Relaxed structures: MgMn6Sn6

Biaxial strain was applied to MgMn6Sn6 in the (0001) plane. Positive strain is tensile. Indices refer to the conventional cell of the ordered crystal (P6/mmm). The atoms and the rest of the lattice relaxed, so that the only stress is the imposed one.

MgMn6Sn6 (P6/mmm), -0.5% biaxial strain in the (0001) plane, spin-polarized, relaxed in PBEsol (VASP):
{"group": "P6/mmm", "cell": {"a": 5.336, "c": 8.815}, "sites": [["Mg", "1a", 0, 0, 0], ["Mn", "6i", 0, 0.5, 0.2489], ["Sn", "2c", "1/3", "2/3", 0], ["Sn", "2d", "1/3", "2/3", 0.5], ["Sn", "2e", 0, 0, 0.3224]]}

MgMn6Sn6 (P6/mmm), -1.5% biaxial strain in the (0001) plane, spin-polarized, relaxed in PBEsol (VASP):
{"group": "P6/mmm", "cell": {"a": 5.282, "c": 8.858}, "sites": [["Mg", "1a", 0, 0, 0], ["Mn", "6i", 0, 0.5, 0.2487], ["Sn", "2c", "1/3", "2/3", 0], ["Sn", "2d", "1/3", "2/3", 0.5], ["Sn", "2e", 0, 0, 0.3214]]}

MgMn6Sn6 (P6/mmm), -1.5% biaxial strain in the (0001) plane, other dimensions held, spin-polarized, relaxed in PBEsol (VASP):
{"group": "P6/mmm", "cell": {"a": 5.282, "c": 8.793}, "sites": [["Mg", "1a", 0, 0, 0], ["Mn", "6i", 0, 0.5, 0.2486], ["Sn", "2c", "1/3", "2/3", 0], ["Sn", "2d", "1/3", "2/3", 0.5], ["Sn", "2e", 0, 0, 0.3221]]}
